Relaxed structures: AgCu2GaS4

In AgCu2GaS4, every Ga atom was replaced by Al or In. Each began in the structure of AgCu2GaS4, and the atoms and the lattice relaxed within its symmetry.

AgCu2GaS4 (I-42m), relaxed in PBEsol+D3(BJ) (VASP):
{"group": "I-42m", "cell": {"a": 5.328, "c": 10.266}, "sites": [["Ag", "2a", 0, 0, 0], ["Cu", "4d", 0, 0.5, 0.25], ["Ga", "2b", 0, 0, 0.5], ["S", "8i", 0.2378, 0.2378, 0.6348]]}

AgCu2GaS4 (I-42m), relaxed in BEEF-vdW (VASP):
{"group": "I-42m", "cell": {"a": 5.538, "c": 10.568}, "sites": [["Ag", "2a", 0, 0, 0], ["Cu", "4d", 0, 0.5, 0.25], ["Ga", "2b", 0, 0, 0.5], ["S", "8i", 0.2336, 0.2336, 0.6338]]}

AgCu2AlS4 (I-42m), relaxed in PBEsol+D3(BJ) (VASP):
{"group": "I-42m", "cell": {"a": 5.314, "c": 10.293}, "sites": [["Ag", "2a", 0, 0, 0], ["Al", "2b", 0, 0, 0.5], ["Cu", "4d", 0, 0.5, 0.25], ["S", "8i", 0.2359, 0.2359, 0.6339]]}

AgCu2AlS4 (I-42m), relaxed in BEEF-vdW (VASP):
{"group": "I-42m", "cell": {"a": 5.524, "c": 10.53}, "sites": [["Ag", "2a", 0, 0, 0], ["Al", "2b", 0, 0, 0.5], ["Cu", "4d", 0, 0.5, 0.25], ["S", "8i", 0.2301, 0.2301, 0.632]]}

AgCu2InS4 (I-42m), relaxed in PBEsol (our DFT code):
{"group": "I-42m", "cell": {"a": 5.424, "c": 10.86}, "sites": [["Ag", "2a", 0, 0, 0], ["Cu", "4d", 0, 0.5, 0.25], ["In", "2b", 0, 0, 0.5], ["S", "8i", 0.2469, 0.2469, 0.1418]]}

AgCu2InS4 (I-42m), relaxed in PBEsol+D3(BJ) (VASP):
{"group": "I-42m", "cell": {"a": 5.37, "c": 10.757}, "sites": [["Ag", "2a", 0, 0, 0], ["Cu", "4d", 0, 0.5, 0.25], ["In", "2b", 0, 0, 0.5], ["S", "8i", 0.2464, 0.2464, 0.1416]]}

AgCu2InS4 (I-42m), relaxed in BEEF-vdW (VASP):
{"group": "I-42m", "cell": {"a": 5.592, "c": 11.068}, "sites": [["Ag", "2a", 0, 0, 0], ["Cu", "4d", 0, 0.5, 0.25], ["In", "2b", 0, 0, 0.5], ["S", "8i", 0.2492, 0.2492, 0.6408]]}

AgCu2InS4 (I-42m), held on the lattice of AgCu2GaS4, relaxed in r2SCAN (our DFT code):
{"group": "I-42m", "cell": {"a": 5.443, "c": 10.395}, "sites": [["Ag", "2a", 0, 0, 0], ["Cu", "4d", 0, 0.5, 0.25], ["In", "2b", 0, 0, 0.5], ["S", "8i", 0.2485, 0.2485, 0.1425]]}

AgCu2InS4 (I-42m), held on the lattice of AgCu2GaS4, relaxed in PBEsol (our DFT code):
{"group": "I-42m", "cell": {"a": 5.372, "c": 10.397}, "sites": [["Ag", "2a", 0, 0, 0], ["Cu", "4d", 0, 0.5, 0.25], ["In", "2b", 0, 0, 0.5], ["S", "8i", 0.2461, 0.2461, 0.1426]]}

AgCu2InS4 (I-42m), held on the lattice of AgCu2GaS4, relaxed in PBEsol+D3(BJ) (VASP):
{"group": "I-42m", "cell": {"a": 5.328, "c": 10.264}, "sites": [["Ag", "2a", 0, 0, 0], ["Cu", "4d", 0, 0.5, 0.25], ["In", "2b", 0, 0, 0.5], ["S", "8i", 0.2457, 0.2457, 0.1426]]}

AgCu2InS4 (I-42m), held on the lattice of AgCu2GaS4, relaxed in BEEF-vdW (VASP):
{"group": "I-42m", "cell": {"a": 5.538, "c": 10.568}, "sites": [["Ag", "2a", 0, 0, 0], ["Cu", "4d", 0, 0.5, 0.25], ["In", "2b", 0, 0, 0.5], ["S", "8i", 0.2495, 0.2495, 0.1418]]}
